Relaxed structures: MgCdZn2O4

One point defect at a time was put into MgCdZn2O4: O vacancy (next to 2 Mg and 2 Zn); Mg vacancy; Zn vacancy. The perfect cell has 32 atoms. Its lattice was held, and the atoms relaxed.

MgCdZn2O4 (Pmm2), relaxed in r2SCAN+D3(BJ)-ATM:
{"group": "Pmm2", "cell": {"a": 3.289, "b": 6.67, "c": 4.62}, "sites": [["Cd", "1c", 0.5, 0, 0.4903], ["Mg", "1d", 0.5, 0.5, 0.5021], ["O", "1a", 0, 0, 0.8026], ["O", "1b", 0, 0.5, 0.7372], ["O", "2h", 0.5, 0.273, 0.2354], ["Zn", "2g", 0, 0.2624, 0.9984]]}

A neutral O vacancy (next to 2 Mg and 2 Zn) in MgCdZn2O4 (Pmm2), 32-atom cell, relaxed in r2SCAN:
{"group": "Fmm2", "cell": {"a": 13.189, "b": 13.364, "c": 9.27}, "sites": [["Cd", "16e", 0.1231, 0.2487, 0.5041], ["Mg", "8d", 0.1235, 0, 0.4985], ["Mg", "8d", 0.1304, 0, 0.0005], ["O", "4a", 0, 0, 0.3782], ["O", "8b", 0.25, 0.25, 0.3503], ["O", "8c", 0, 0.245, 0.8446], ["O", "8d", 0.2482, 0, 0.3799], ["O", "16e", 0.1235, 0.113, 0.6332], ["O", "16e", 0.125, 0.1137, 0.1309], ["Zn", "8c", 0, 0.1058, 0.76], ["Zn", "8c", 0, 0.1213, 0.2503], ["Zn", "16e", 0.2492, 0.12, 0.75]]}

A neutral O vacancy (next to 2 Mg and 2 Zn) in MgCdZn2O4 (Pmm2), 32-atom cell, relaxed in PBEsol:
{"group": "Fmm2", "cell": {"a": 13.186, "b": 13.315, "c": 9.283}, "sites": [["Cd", "16e", 0.1232, 0.2488, 0.5038], ["Mg", "8d", 0.1236, 0, 0.498], ["Mg", "8d", 0.1298, 0, 0.9998], ["O", "4a", 0, 0, 0.3776], ["O", "8b", 0.25, 0.25, 0.3514], ["O", "8c", 0, 0.2452, 0.8461], ["O", "8d", 0.2485, 0, 0.3791], ["O", "16e", 0.1235, 0.1135, 0.6337], ["O", "16e", 0.125, 0.1141, 0.1314], ["Zn", "8c", 0, 0.1071, 0.7587], ["Zn", "8c", 0, 0.1213, 0.2501], ["Zn", "16e", 0.2492, 0.1202, 0.75]]}

A neutral O vacancy (next to 2 Mg and 2 Zn) in MgCdZn2O4 (Pmm2), 32-atom cell, relaxed in r2SCAN+D3(BJ)-ATM:
{"group": "Fmm2", "cell": {"a": 13.157, "b": 13.34, "c": 9.24}, "sites": [["Cd", "16e", 0.123, 0.2485, 0.5043], ["Mg", "8d", 0.1235, 0, 0.4985], ["Mg", "8d", 0.1298, 0, 0.9998], ["O", "4a", 0, 0, 0.3782], ["O", "8b", 0.25, 0.25, 0.3502], ["O", "8c", 0, 0.2447, 0.8443], ["O", "8d", 0.2483, 0, 0.3799], ["O", "16e", 0.1233, 0.1128, 0.6335], ["O", "16e", 0.1249, 0.1136, 0.1307], ["Zn", "8c", 0, 0.105, 0.7608], ["Zn", "8c", 0, 0.1213, 0.2504], ["Zn", "16e", 0.2493, 0.1199, 0.7499]]}

A neutral Mg vacancy in MgCdZn2O4 (Pmm2), 32-atom cell, spin-polarized, relaxed in r2SCAN:
{"group": "Fmm2", "cell": {"a": 13.189, "b": 13.364, "c": 9.27}, "sites": [["Cd", "8b", 0.25, 0.25, 0.3786], ["Cd", "8c", 0, 0.2412, 0.8777], ["Mg", "4a", 0, 0, 0.3739], ["Mg", "8d", 0.2472, 0, 0.8766], ["O", "8c", 0, 0.1177, 0.5013], ["O", "8c", 0, 0.1195, 0.0269], ["O", "8d", 0.1265, 0, 0.2606], ["O", "8d", 0.1372, 0, 0.7378], ["O", "16e", 0.1252, 0.2493, 0.7232], ["O", "16e", 0.2489, 0.1153, 0.0071], ["Zn", "16e", 0.123, 0.1185, 0.6236], ["Zn", "16e", 0.1272, 0.1172, 0.1296]]}

A neutral Mg vacancy in MgCdZn2O4 (Pmm2), 32-atom cell, spin-polarized, relaxed in PBEsol:
{"group": "Fmm2", "cell": {"a": 13.186, "b": 13.315, "c": 9.283}, "sites": [["Cd", "8b", 0.25, 0.25, 0.3785], ["Cd", "8c", 0, 0.2402, 0.878], ["Mg", "4a", 0, 0, 0.3733], ["Mg", "8d", 0.2464, 0, 0.8759], ["O", "8c", 0, 0.1184, 0.5014], ["O", "8c", 0, 0.1201, 0.027], ["O", "8d", 0.1268, 0, 0.2599], ["O", "8d", 0.1368, 0, 0.7359], ["O", "16e", 0.1253, 0.2489, 0.7249], ["O", "16e", 0.2485, 0.1159, 0.0077], ["Zn", "16e", 0.1231, 0.1188, 0.6229], ["Zn", "16e", 0.1263, 0.1177, 0.1294]]}

A neutral Mg vacancy in MgCdZn2O4 (Pmm2), 32-atom cell, spin-polarized, relaxed in r2SCAN+D3(BJ)-ATM:
{"group": "Fmm2", "cell": {"a": 13.157, "b": 13.34, "c": 9.24}, "sites": [["Cd", "8b", 0.25, 0.25, 0.3786], ["Cd", "8c", 0, 0.2406, 0.8779], ["Mg", "4a", 0, 0, 0.3738], ["Mg", "8d", 0.2468, 0, 0.8766], ["O", "8c", 0, 0.1179, 0.5008], ["O", "8c", 0, 0.1183, 0.0262], ["O", "8d", 0.1268, 0, 0.2609], ["O", "8d", 0.1362, 0, 0.7386], ["O", "16e", 0.1251, 0.2494, 0.7228], ["O", "16e", 0.249, 0.1153, 0.0073], ["Zn", "16e", 0.1228, 0.1183, 0.6236], ["Zn", "16e", 0.1271, 0.1171, 0.1296]]}

A neutral Zn vacancy in MgCdZn2O4 (Pmm2), 32-atom cell, spin-polarized, relaxed in r2SCAN:
31
Lattice="-6.5947 0 -4.6348 6.5947 0 -4.6348 0 -6.6822 -4.6348" pbc="T T T"
Cd -1.605 -6.679 -11.437
Cd 1.605 -6.679 -11.437
O -1.691 -4.819 -10.332
O 1.691 -4.819 -10.332
Zn -3.346 -4.944 -9.264
Zn 3.346 -4.944 -9.264
Zn 0 -4.795 -9.303
Zn 0 -1.709 -9.258
O -3.378 -6.679 -8.331
O 3.378 -6.679 -8.331
O 0 -6.435 -8.332
O 0 -0.019 -8.296
O -3.275 -3.358 -8.074
O 3.275 -3.358 -8.074
O 0 -3.263 -8.039
Mg -4.922 -3.332 -6.984
Mg 4.922 -3.332 -6.984
Mg -1.642 -3.368 -6.948
Mg 1.642 -3.368 -6.948
O -4.997 -1.8 -5.754
O -1.928 -1.832 -5.821
O 1.928 -1.832 -5.821
O 4.997 -1.8 -5.754
O -1.629 -4.913 -5.746
O 1.629 -4.913 -5.746
Zn 0 -4.976 -4.629
Zn -3.385 -1.749 -4.604
Zn 3.385 -1.749 -4.604
O 0 -3.643 -3.274
Cd -1.642 -0.031 -2.375
Cd 1.642 -0.031 -2.375

A neutral Zn vacancy in MgCdZn2O4 (Pmm2), 32-atom cell, spin-polarized, relaxed in PBEsol:
31
Lattice="-6.5928 0 -4.6414 6.5928 0 -4.6414 0 -6.6577 -4.6414" pbc="T T T"
O -1.689 -4.813 -10.341
O 1.689 -4.813 -10.341
Zn -3.344 -4.929 -9.28
Zn 3.344 -4.929 -9.28
Zn 0 -4.791 -9.313
Zn 0 -1.702 -9.274
O -3.372 -6.653 -8.333
O 3.372 -6.653 -8.333
O 0 -6.411 -8.319
O 0 -0.019 -8.302
O -3.276 -3.347 -8.097
O 0 -3.251 -8.06
O 3.276 -3.347 -8.097
Mg -1.644 -3.35 -6.963
Mg 1.644 -3.35 -6.963
Mg -4.925 -3.321 -6.999
Mg 4.925 -3.321 -6.999
Cd -1.602 -0.001 -6.818
Cd 1.602 -0.001 -6.818
O -4.997 -1.784 -5.757
O -1.931 -1.816 -5.834
O 1.931 -1.816 -5.834
O 4.997 -1.784 -5.757
O -1.629 -4.9 -5.748
O 1.629 -4.9 -5.748
Zn 0 -4.949 -4.631
Zn -3.375 -1.739 -4.617
Zn 3.375 -1.739 -4.617
O 0 -3.632 -3.278
Cd -1.641 -0.03 -2.376
Cd 1.641 -0.03 -2.376

A neutral Zn vacancy in MgCdZn2O4 (Pmm2), 32-atom cell, spin-polarized, relaxed in r2SCAN+D3(BJ)-ATM:
31
Lattice="-6.5787 0 -4.6198 6.5787 0 -4.6198 0 -6.6699 -4.6198" pbc="T T T"
O -1.69 -4.801 -10.299
O 1.69 -4.801 -10.299
Zn 0 -4.78 -9.273
Zn -3.343 -4.933 -9.234
Zn 3.343 -4.933 -9.234
Zn 0 -1.701 -9.225
O 0 -6.447 -8.352
O -3.378 -6.664 -8.3
O 3.378 -6.664 -8.3
O 0 -0.019 -8.257
O -3.261 -3.351 -8.045
O 3.261 -3.351 -8.045
O 0 -3.253 -8.01
Mg -4.909 -3.321 -6.967
Mg 4.909 -3.321 -6.967
Mg -1.635 -3.363 -6.919
Mg 1.635 -3.363 -6.919
Cd -1.599 -0.001 -6.759
Cd 1.599 -0.001 -6.759
O -1.916 -1.836 -5.783
O 1.916 -1.836 -5.783
O -1.622 -4.914 -5.732
O 1.622 -4.914 -5.732
O -4.988 -1.79 -5.741
O 4.988 -1.79 -5.741
Zn 0 -4.975 -4.612
Zn -3.386 -1.743 -4.586
Zn 3.386 -1.743 -4.586
O 0 -3.629 -3.274
Cd -1.625 -0.033 -2.389
Cd 1.625 -0.033 -2.389
